Relaxed structures: Cr3Fe3Ga2C2

In Cr3Fe3Ga2C2, every Cr atom was replaced by V, Mn, Nb or Mo. Each began in the structure of Cr3Fe3Ga2C2, and the atoms and the lattice relaxed within its symmetry.

Nb3Fe3Ga2C2 (P-4m2), held on the lattice of Cr3Fe3Ga2C2, spin-polarized, relaxed in PBE (Quantum ESPRESSO):
{"group": "P-4m2", "cell": {"a": 3.816, "c": 7.687}, "sites": [["C", "2f", 0.5, 0.5, 0.2636], ["Fe", "1c", 0.5, 0.5, 0.5], ["Fe", "2g", 0, 0.5, 0.2778], ["Ga", "1a", 0, 0, 0], ["Ga", "1d", 0, 0, 0.5], ["Nb", "1b", 0.5, 0.5, 0], ["Nb", "2g", 0, 0.5, 0.7306]]}
